Relaxed structures: C6H8O5

Hydrostatic pressure was applied to C6H8O5. The atoms and the lattice relaxed at each pressure.

C6H8O5 (P2/c), relaxed in HSE06+D3 (VASP):
{"group": "P2/c", "cell": {"a": 13.266, "b": 3.643, "c": 16.574, "beta": 128.5}, "sites": [["C", "4g", 0.062, 0.1476, 0.5982], ["C", "4g", 0.0667, 0.0433, 0.9614], ["C", "4g", 0.1273, 0.1033, 0.5586], ["C", "4g", 0.3717, 0.4104, 0.9343], ["C", "4g", 0.4313, 0.472, 0.3938], ["C", "4g", 0.4388, 0.3801, 0.0395], ["H", "4g", 0.0584, 0.1943, 0.3092], ["H", "4g", 0.0692, 0.4046, 0.707], ["H", "4g", 0.2225, 0.1256, 0.9781], ["H", "4g", 0.2262, 0.194, 0.6028], ["H", "4g", 0.2712, 0.3335, 0.8825], ["H", "4g", 0.276, 0.4802, 0.7529], ["H", "4g", 0.4269, 0.1385, 0.1409], ["H", "4g", 0.4448, 0.2743, 0.7548], ["O", "2e", 0, 0.3549, 0.25], ["O", "2f", 0.5, 0.1128, 0.75], ["O", "4g", 0.1264, 0.2915, 0.6948], ["O", "4g", 0.1301, 0.0852, 0.9212], ["O", "4g", 0.3664, 0.4465, 0.2898], ["O", "4g", 0.3729, 0.2683, 0.0739]]}

C6H8O5 (P2/c), relaxed in rVV10 (our DFT code):
{"group": "P2/c", "cell": {"a": 13.409, "b": 3.583, "c": 16.754, "beta": 128.56}, "sites": [["C", "4g", 0.0632, 0.1437, 0.5988], ["C", "4g", 0.0662, 0.047, 0.9614], ["C", "4g", 0.1285, 0.096, 0.5595], ["C", "4g", 0.3708, 0.4158, 0.9339], ["C", "4g", 0.4312, 0.4659, 0.3941], ["C", "4g", 0.4383, 0.3799, 0.0389], ["H", "4g", 0.058, 0.1916, 0.3094], ["H", "4g", 0.0714, 0.4018, 0.7086], ["H", "4g", 0.222, 0.1261, 0.9779], ["H", "4g", 0.228, 0.1805, 0.6045], ["H", "4g", 0.2701, 0.3433, 0.8821], ["H", "4g", 0.2762, 0.4868, 0.753], ["H", "4g", 0.4264, 0.1338, 0.1404], ["H", "4g", 0.4446, 0.2852, 0.7546], ["O", "2e", 0, 0.3581, 0.25], ["O", "2f", 0.5, 0.1178, 0.75], ["O", "4g", 0.1288, 0.0948, 0.9204], ["O", "4g", 0.1291, 0.2837, 0.6968], ["O", "4g", 0.3665, 0.4321, 0.2898], ["O", "4g", 0.3718, 0.2697, 0.0734]]}

C6H8O5 (P2/c), relaxed in r2SCAN+D3(BJ) (our DFT code):
{"group": "P2/c", "cell": {"a": 13.315, "b": 3.559, "c": 16.633, "beta": 128.55}, "sites": [["C", "4g", 0.0633, 0.1428, 0.5989], ["C", "4g", 0.0665, 0.0496, 0.9617], ["C", "4g", 0.1288, 0.092, 0.5599], ["C", "4g", 0.3707, 0.4179, 0.934], ["C", "4g", 0.4309, 0.4646, 0.394], ["C", "4g", 0.4384, 0.3804, 0.0392], ["H", "4g", 0.0576, 0.1905, 0.3089], ["H", "4g", 0.0706, 0.399, 0.7077], ["H", "4g", 0.2216, 0.1309, 0.9782], ["H", "4g", 0.2287, 0.1734, 0.6054], ["H", "4g", 0.2698, 0.3471, 0.8823], ["H", "4g", 0.2767, 0.4904, 0.7536], ["H", "4g", 0.4274, 0.1355, 0.1405], ["H", "4g", 0.445, 0.286, 0.7546], ["O", "2e", 0, 0.3559, 0.25], ["O", "2f", 0.5, 0.1197, 0.75], ["O", "4g", 0.1284, 0.2817, 0.6964], ["O", "4g", 0.1289, 0.1009, 0.9211], ["O", "4g", 0.3663, 0.4285, 0.2903], ["O", "4g", 0.3728, 0.2703, 0.0739]]}

C6H8O5 (P2/c), at 1 GPa, relaxed in HSE06+D3 (VASP):
{"group": "P2/c", "cell": {"a": 13.168, "b": 3.513, "c": 16.54, "beta": 128.58}, "sites": [["C", "4g", 0.0631, 0.1417, 0.5995], ["C", "4g", 0.0669, 0.0366, 0.9611], ["C", "4g", 0.1287, 0.1044, 0.5597], ["C", "4g", 0.3697, 0.4189, 0.9339], ["C", "4g", 0.4304, 0.4653, 0.3936], ["C", "4g", 0.4378, 0.3818, 0.0394], ["H", "4g", 0.0588, 0.1999, 0.3099], ["H", "4g", 0.0709, 0.3972, 0.7101], ["H", "4g", 0.2241, 0.1182, 0.9783], ["H", "4g", 0.2285, 0.1969, 0.6046], ["H", "4g", 0.2676, 0.349, 0.882], ["H", "4g", 0.274, 0.485, 0.7524], ["H", "4g", 0.4253, 0.1347, 0.141], ["H", "4g", 0.4442, 0.2851, 0.7549], ["O", "2e", 0, 0.3656, 0.25], ["O", "2f", 0.5, 0.1182, 0.75], ["O", "4g", 0.1284, 0.2795, 0.6975], ["O", "4g", 0.1309, 0.0734, 0.9209], ["O", "4g", 0.3649, 0.433, 0.2895], ["O", "4g", 0.3711, 0.2714, 0.0739]]}

C6H8O5 (P2/c), at 1 GPa, relaxed in rVV10 (our DFT code):
{"group": "P2/c", "cell": {"a": 13.308, "b": 3.47, "c": 16.693, "beta": 128.62}, "sites": [["C", "4g", 0.0642, 0.1375, 0.6001], ["C", "4g", 0.0666, 0.0421, 0.9612], ["C", "4g", 0.1299, 0.0951, 0.5606], ["C", "4g", 0.3688, 0.4269, 0.9337], ["C", "4g", 0.4301, 0.4577, 0.3938], ["C", "4g", 0.4376, 0.3825, 0.0391], ["H", "4g", 0.0585, 0.1948, 0.31], ["H", "4g", 0.073, 0.395, 0.7115], ["H", "4g", 0.2239, 0.1211, 0.9784], ["H", "4g", 0.2306, 0.1791, 0.6065], ["H", "4g", 0.2664, 0.3642, 0.882], ["H", "4g", 0.274, 0.4941, 0.7523], ["H", "4g", 0.4252, 0.1292, 0.1408], ["H", "4g", 0.4439, 0.2974, 0.7545], ["O", "2e", 0, 0.3661, 0.25], ["O", "2f", 0.5, 0.125, 0.75], ["O", "4g", 0.1299, 0.0864, 0.9202], ["O", "4g", 0.131, 0.2714, 0.6994], ["O", "4g", 0.3646, 0.4161, 0.2893], ["O", "4g", 0.3706, 0.2742, 0.074]]}

C6H8O5 (P2/c), at 1 GPa, relaxed in r2SCAN+D3(BJ) (our DFT code):
{"group": "P2/c", "cell": {"a": 13.209, "b": 3.447, "c": 16.532, "beta": 128.6}, "sites": [["C", "4g", 0.0642, 0.1385, 0.6003], ["C", "4g", 0.067, 0.0472, 0.9615], ["C", "4g", 0.1304, 0.0903, 0.5612], ["C", "4g", 0.3684, 0.4318, 0.9338], ["C", "4g", 0.4295, 0.4535, 0.3935], ["C", "4g", 0.4378, 0.3826, 0.0394], ["H", "4g", 0.0582, 0.1884, 0.3097], ["H", "4g", 0.072, 0.3972, 0.7105], ["H", "4g", 0.2238, 0.1289, 0.979], ["H", "4g", 0.2315, 0.1705, 0.6076], ["H", "4g", 0.2657, 0.3731, 0.8822], ["H", "4g", 0.2738, 0.4964, 0.2524], ["H", "4g", 0.4264, 0.1272, 0.141], ["H", "4g", 0.4441, 0.303, 0.7542], ["O", "2e", 0, 0.3587, 0.25], ["O", "2f", 0.5, 0.1316, 0.75], ["O", "4g", 0.1302, 0.2737, 0.6992], ["O", "4g", 0.1302, 0.0972, 0.9209], ["O", "4g", 0.3638, 0.4069, 0.2893], ["O", "4g", 0.3718, 0.2734, 0.0749]]}

C6H8O5 (P2/c), at 2 GPa, relaxed in HSE06+D3 (VASP):
{"group": "P2/c", "cell": {"a": 13.085, "b": 3.423, "c": 16.476, "beta": 128.59}, "sites": [["C", "4g", 0.0639, 0.1378, 0.6005], ["C", "4g", 0.0672, 0.0338, 0.9609], ["C", "4g", 0.1299, 0.1035, 0.5605], ["C", "4g", 0.3683, 0.4249, 0.9338], ["C", "4g", 0.4297, 0.4609, 0.3933], ["C", "4g", 0.4372, 0.3833, 0.0395], ["H", "4g", 0.0592, 0.1995, 0.3104], ["H", "4g", 0.0721, 0.3946, 0.7123], ["H", "4g", 0.2256, 0.1156, 0.9788], ["H", "4g", 0.2307, 0.1954, 0.6062], ["H", "4g", 0.2652, 0.3599, 0.8819], ["H", "4g", 0.2724, 0.4877, 0.7518], ["H", "4g", 0.4244, 0.1312, 0.1416], ["H", "4g", 0.4437, 0.2927, 0.7548], ["O", "2e", 0, 0.369, 0.25], ["O", "2f", 0.5, 0.1218, 0.75], ["O", "4g", 0.1299, 0.2719, 0.6994], ["O", "4g", 0.1319, 0.0689, 0.9208], ["O", "4g", 0.3636, 0.4242, 0.2888], ["O", "4g", 0.3701, 0.2737, 0.0744]]}

C6H8O5 (P2/c), at 2 GPa, relaxed in rVV10 (our DFT code):
{"group": "P2/c", "cell": {"a": 13.215, "b": 3.392, "c": 16.635, "beta": 128.68}, "sites": [["C", "4g", 0.0651, 0.1316, 0.6012], ["C", "4g", 0.0669, 0.0368, 0.9609], ["C", "4g", 0.1312, 0.0946, 0.5614], ["C", "4g", 0.3671, 0.4365, 0.9335], ["C", "4g", 0.4292, 0.4514, 0.3935], ["C", "4g", 0.4369, 0.3853, 0.0391], ["H", "4g", 0.0589, 0.1996, 0.3106], ["H", "4g", 0.0742, 0.3873, 0.7137], ["H", "4g", 0.2255, 0.1158, 0.9788], ["H", "4g", 0.2328, 0.179, 0.608], ["H", "4g", 0.2634, 0.3821, 0.8819], ["H", "4g", 0.2723, 0.4992, 0.7517], ["H", "4g", 0.4242, 0.1271, 0.1412], ["H", "4g", 0.4433, 0.3056, 0.7544], ["O", "2e", 0, 0.3743, 0.25], ["O", "2f", 0.5, 0.1296, 0.75], ["O", "4g", 0.1309, 0.0773, 0.92], ["O", "4g", 0.1326, 0.2603, 0.7015], ["O", "4g", 0.3632, 0.4041, 0.2888], ["O", "4g", 0.3694, 0.2785, 0.0745]]}

C6H8O5 (P2/c), at 2 GPa, relaxed in r2SCAN+D3(BJ) (our DFT code):
{"group": "P2/c", "cell": {"a": 13.109, "b": 3.368, "c": 16.49, "beta": 128.68}, "sites": [["C", "4g", 0.0651, 0.1319, 0.6014], ["C", "4g", 0.0673, 0.0394, 0.9611], ["C", "4g", 0.1316, 0.0919, 0.5618], ["C", "4g", 0.3669, 0.4379, 0.9336], ["C", "4g", 0.4288, 0.4499, 0.3932], ["C", "4g", 0.437, 0.385, 0.0394], ["H", "4g", 0.0586, 0.1966, 0.3103], ["H", "4g", 0.0733, 0.3877, 0.713], ["H", "4g", 0.2254, 0.1198, 0.9791], ["H", "4g", 0.2335, 0.1739, 0.6089], ["H", "4g", 0.2629, 0.3845, 0.8819], ["H", "4g", 0.2722, 0.4961, 0.2518], ["H", "4g", 0.4253, 0.126, 0.1414], ["H", "4g", 0.4436, 0.3086, 0.7543], ["O", "2e", 0, 0.3703, 0.25], ["O", "2f", 0.5, 0.1335, 0.75], ["O", "4g", 0.1312, 0.0831, 0.9205], ["O", "4g", 0.1318, 0.261, 0.7013], ["O", "4g", 0.3627, 0.3998, 0.2888], ["O", "4g", 0.3704, 0.277, 0.075]]}

C6H8O5 (P2/c), at 3 GPa, relaxed in HSE06+D3 (VASP):
{"group": "P2/c", "cell": {"a": 13.004, "b": 3.355, "c": 16.43, "beta": 128.62}, "sites": [["C", "4g", 0.0646, 0.1328, 0.6014], ["C", "4g", 0.0675, 0.0288, 0.9606], ["C", "4g", 0.1309, 0.1036, 0.5611], ["C", "4g", 0.3671, 0.4298, 0.9335], ["C", "4g", 0.4291, 0.4574, 0.393], ["C", "4g", 0.4366, 0.3847, 0.0395], ["H", "4g", 0.0596, 0.2038, 0.3109], ["H", "4g", 0.0731, 0.3884, 0.7141], ["H", "4g", 0.2269, 0.1098, 0.9791], ["H", "4g", 0.2324, 0.1961, 0.6073], ["H", "4g", 0.2629, 0.369, 0.8816], ["H", "4g", 0.2713, 0.4883, 0.7514], ["H", "4g", 0.4237, 0.1293, 0.142], ["H", "4g", 0.4433, 0.2983, 0.7549], ["O", "2e", 0, 0.3762, 0.25], ["O", "2f", 0.5, 0.1243, 0.75], ["O", "4g", 0.1312, 0.2625, 0.7011], ["O", "4g", 0.1327, 0.0601, 0.9205], ["O", "4g", 0.3627, 0.4174, 0.2884], ["O", "4g", 0.369, 0.2757, 0.0746]]}

C6H8O5 (P2/c), at 3 GPa, relaxed in rVV10 (our DFT code):
{"group": "P2/c", "cell": {"a": 13.13, "b": 3.331, "c": 16.583, "beta": 128.74}, "sites": [["C", "4g", 0.0658, 0.1262, 0.6021], ["C", "4g", 0.0672, 0.0317, 0.9607], ["C", "4g", 0.1323, 0.0946, 0.5621], ["C", "4g", 0.3657, 0.4448, 0.9334], ["C", "4g", 0.4286, 0.4468, 0.3932], ["C", "4g", 0.4362, 0.3886, 0.0392], ["H", "4g", 0.0593, 0.2049, 0.3111], ["H", "4g", 0.0752, 0.3798, 0.7156], ["H", "4g", 0.2268, 0.1109, 0.9791], ["H", "4g", 0.2346, 0.1796, 0.6092], ["H", "4g", 0.2609, 0.3977, 0.8818], ["H", "4g", 0.2709, 0.498, 0.2511], ["H", "4g", 0.4233, 0.1271, 0.1415], ["H", "4g", 0.4429, 0.3104, 0.7545], ["O", "2e", 0, 0.3822, 0.25], ["O", "2f", 0.5, 0.1314, 0.75], ["O", "4g", 0.1317, 0.0683, 0.9198], ["O", "4g", 0.134, 0.2501, 0.7033], ["O", "4g", 0.3621, 0.3957, 0.2882], ["O", "4g", 0.3683, 0.2835, 0.0748]]}

C6H8O5 (P2/c), at 3 GPa, relaxed in r2SCAN+D3(BJ) (our DFT code):
{"group": "P2/c", "cell": {"a": 13.026, "b": 3.31, "c": 16.407, "beta": 128.73}, "sites": [["C", "4g", 0.0658, 0.1297, 0.6022], ["C", "4g", 0.0675, 0.0365, 0.9608], ["C", "4g", 0.1325, 0.0928, 0.5624], ["C", "4g", 0.3654, 0.4491, 0.9334], ["C", "4g", 0.428, 0.4426, 0.3929], ["C", "4g", 0.4364, 0.3881, 0.0396], ["H", "4g", 0.0591, 0.1966, 0.3109], ["H", "4g", 0.0741, 0.3862, 0.7148], ["H", "4g", 0.2268, 0.118, 0.9795], ["H", "4g", 0.2351, 0.176, 0.6098], ["H", "4g", 0.2603, 0.4057, 0.8818], ["H", "4g", 0.2705, 0.4874, 0.2509], ["H", "4g", 0.4244, 0.1237, 0.1418], ["H", "4g", 0.4431, 0.316, 0.7542], ["O", "2e", 0, 0.3731, 0.25], ["O", "2f", 0.5, 0.1381, 0.75], ["O", "4g", 0.132, 0.0784, 0.9202], ["O", "4g", 0.1331, 0.257, 0.7029], ["O", "4g", 0.3614, 0.3865, 0.2881], ["O", "4g", 0.3694, 0.2815, 0.0756]]}

C6H8O5 (P2/c), at 4 GPa, relaxed in HSE06+D3 (VASP):
{"group": "P2/c", "cell": {"a": 12.939, "b": 3.303, "c": 16.368, "beta": 128.68}, "sites": [["C", "4g", 0.0652, 0.13, 0.6021], ["C", "4g", 0.0677, 0.0265, 0.9605], ["C", "4g", 0.1318, 0.1033, 0.5618], ["C", "4g", 0.3658, 0.4389, 0.9333], ["C", "4g", 0.4285, 0.4526, 0.3927], ["C", "4g", 0.436, 0.3884, 0.0396], ["H", "4g", 0.06, 0.204, 0.3115], ["H", "4g", 0.0739, 0.3859, 0.7156], ["H", "4g", 0.2281, 0.1101, 0.9795], ["H", "4g", 0.2341, 0.1956, 0.6085], ["H", "4g", 0.2606, 0.3864, 0.8815], ["H", "4g", 0.27, 0.4921, 0.7507], ["H", "4g", 0.4228, 0.1302, 0.1424], ["H", "4g", 0.4429, 0.3019, 0.7549], ["O", "2e", 0, 0.3788, 0.25], ["O", "2f", 0.5, 0.1254, 0.75], ["O", "4g", 0.1323, 0.2571, 0.7026], ["O", "4g", 0.1334, 0.0565, 0.9204], ["O", "4g", 0.3618, 0.4091, 0.2878], ["O", "4g", 0.3681, 0.2819, 0.075]]}

C6H8O5 (P2/c), at 4 GPa, relaxed in rVV10 (our DFT code):
{"group": "P2/c", "cell": {"a": 13.061, "b": 3.282, "c": 16.533, "beta": 128.8}, "sites": [["C", "4g", 0.0664, 0.1214, 0.6028], ["C", "4g", 0.0675, 0.0284, 0.9606], ["C", "4g", 0.1333, 0.0934, 0.5628], ["C", "4g", 0.3646, 0.4522, 0.9332], ["C", "4g", 0.4282, 0.4458, 0.3929], ["C", "4g", 0.4355, 0.3946, 0.0393], ["H", "4g", 0.0597, 0.2073, 0.3115], ["H", "4g", 0.0759, 0.3745, 0.7171], ["H", "4g", 0.228, 0.1116, 0.9796], ["H", "4g", 0.2364, 0.1777, 0.6105], ["H", "4g", 0.2588, 0.4118, 0.8816], ["H", "4g", 0.2699, 0.4995, 0.7506], ["H", "4g", 0.4222, 0.1335, 0.142], ["H", "4g", 0.4426, 0.3077, 0.7547], ["O", "2e", 0, 0.387, 0.25], ["O", "2f", 0.5, 0.1264, 0.75], ["O", "4g", 0.1326, 0.0627, 0.9198], ["O", "4g", 0.135, 0.2411, 0.7047], ["O", "4g", 0.3615, 0.3946, 0.2876], ["O", "4g", 0.3671, 0.294, 0.0752]]}

C6H8O5 (P2/c), at 4 GPa, relaxed in r2SCAN+D3(BJ) (our DFT code):
{"group": "P2/c", "cell": {"a": 12.945, "b": 3.263, "c": 16.361, "beta": 128.8}, "sites": [["C", "4g", 0.0664, 0.1244, 0.603], ["C", "4g", 0.0678, 0.0306, 0.9606], ["C", "4g", 0.1335, 0.0936, 0.563], ["C", "4g", 0.3642, 0.4553, 0.9332], ["C", "4g", 0.4276, 0.4404, 0.3926], ["C", "4g", 0.4357, 0.392, 0.0396], ["H", "4g", 0.0595, 0.2028, 0.3113], ["H", "4g", 0.075, 0.3785, 0.7165], ["H", "4g", 0.2282, 0.113, 0.9797], ["H", "4g", 0.2368, 0.1781, 0.6108], ["H", "4g", 0.2582, 0.4174, 0.8816], ["H", "4g", 0.2694, 0.4882, 0.2504], ["H", "4g", 0.4234, 0.1263, 0.1422], ["H", "4g", 0.4427, 0.3169, 0.7544], ["O", "2e", 0, 0.3815, 0.25], ["O", "2f", 0.5, 0.1366, 0.75], ["O", "4g", 0.1328, 0.0679, 0.9199], ["O", "4g", 0.1344, 0.2471, 0.7045], ["O", "4g", 0.3607, 0.3829, 0.2875], ["O", "4g", 0.3681, 0.2874, 0.0757]]}
